Relaxed structures: FeSi

The outermost plane of Si on both faces of a (10-10) film of FeSi was replaced by Ge or Pb. The film has 12 atoms in its cell. They relaxed, at the in-plane lattice that an earlier step gave it.

A (10-10) film of FeSi, about 7 Å thick, spin-polarized, relaxed in PBE (GPAW):
12
Lattice="2.753 0 0 0 7.0353 0 0 0 19.3614" pbc="T T F"
Si 0 1.759 6.548
Fe 1.377 0.066 7.377
Fe 1.377 3.452 7.377
Si 0 5.276 7.897
Si 1.377 1.759 8.975
Fe 0 0 9.681
Fe 0 3.518 9.681
Si 1.377 5.276 10.386
Si 0 1.759 11.464
Fe 1.377 3.584 11.984
Fe 1.377 6.969 11.984
Si 0 5.276 12.813

A (10-10) film of FeSi, about 7 Å thick, with Ge for the outermost Si, spin-polarized, relaxed in PBE (GPAW):
12
Lattice="2.753 0 0 0 7.0353 0 0 0 19.2652" pbc="T T F"
Ge 0 1.759 6.239
Fe 1.377 0.033 7.308
Fe 1.377 3.485 7.308
Si 0 5.276 7.923
Si 1.377 1.759 8.891
Fe 0 0 9.633
Fe 0 3.518 9.633
Si 1.377 5.276 10.374
Si 0 1.759 11.342
Fe 1.377 3.551 11.957
Fe 1.377 7.002 11.957
Ge 0 5.276 13.026

A (10-10) film of FeSi, about 7 Å thick, with Pb for the outermost Si, spin-polarized, relaxed in PBE (GPAW):
12
Lattice="2.753 0 0 0 7.0353 0 0 0 19.2652" pbc="T T F"
Pb 0 1.759 5.558
Fe 1.377 0.021 7.331
Fe 1.377 3.496 7.331
Si 0 5.276 7.954
Si 1.377 1.759 8.845
Fe 0 0 9.633
Fe 0 3.518 9.633
Si 1.377 5.276 10.42
Si 0 1.759 11.311
Fe 1.377 3.539 11.934
Fe 1.377 7.014 11.934
Pb 0 5.276 13.707
